Relaxed structures: Fe3Co4Ni2Si3

In Fe3Co4Ni2Si3, every Si atom was replaced by Ga, Ge or Sn. Each began in the structure of Fe3Co4Ni2Si3, and the atoms and the lattice relaxed within its symmetry.

Fe3Co4Ni2Si3 (P-3m1), spin-polarized, unstable to distortion according to a learned potential, relaxed in r2SCAN (VASP):
{"group": "P-3m1", "cell": {"a": 3.976, "c": 9.656}, "sites": [["Co", "2c", 0, 0, 0.2511], ["Co", "2d", "1/3", "2/3", 0.0834], ["Fe", "1a", 0, 0, 0], ["Fe", "2d", "1/3", "2/3", 0.3341], ["Ni", "2d", "1/3", "2/3", 0.5908], ["Si", "1b", 0, 0, 0.5], ["Si", "2d", "1/3", "2/3", 0.8342]]}

Fe3Co4Ni2Sn3 (P-3m1), spin-polarized, relaxed in r2SCAN (VASP):
{"group": "P-3m1", "cell": {"a": 4.226, "c": 10.331}, "sites": [["Co", "2c", 0, 0, 0.2509], ["Co", "2d", "1/3", "2/3", 0.0835], ["Fe", "1a", 0, 0, 0], ["Fe", "2d", "1/3", "2/3", 0.3299], ["Ni", "2d", "1/3", "2/3", 0.5881], ["Sn", "1b", 0, 0, 0.5], ["Sn", "2d", "1/3", "2/3", 0.8336]]}

Fe3Co4Ni2Ge3 (P-3m1), held on the lattice of Fe3Co4Ni2Si3, spin-polarized, relaxed in PBE (our DFT code):
{"group": "P-3m1", "cell": {"a": 3.973, "c": 9.789}, "sites": [["Co", "2c", 0, 0, 0.246], ["Co", "2d", "1/3", "2/3", 0.0806], ["Fe", "1a", 0, 0, 0], ["Fe", "2d", "1/3", "2/3", 0.3288], ["Ge", "1b", 0, 0, 0.5], ["Ge", "2d", "1/3", "2/3", 0.8296], ["Ni", "2d", "1/3", "2/3", 0.5787]]}
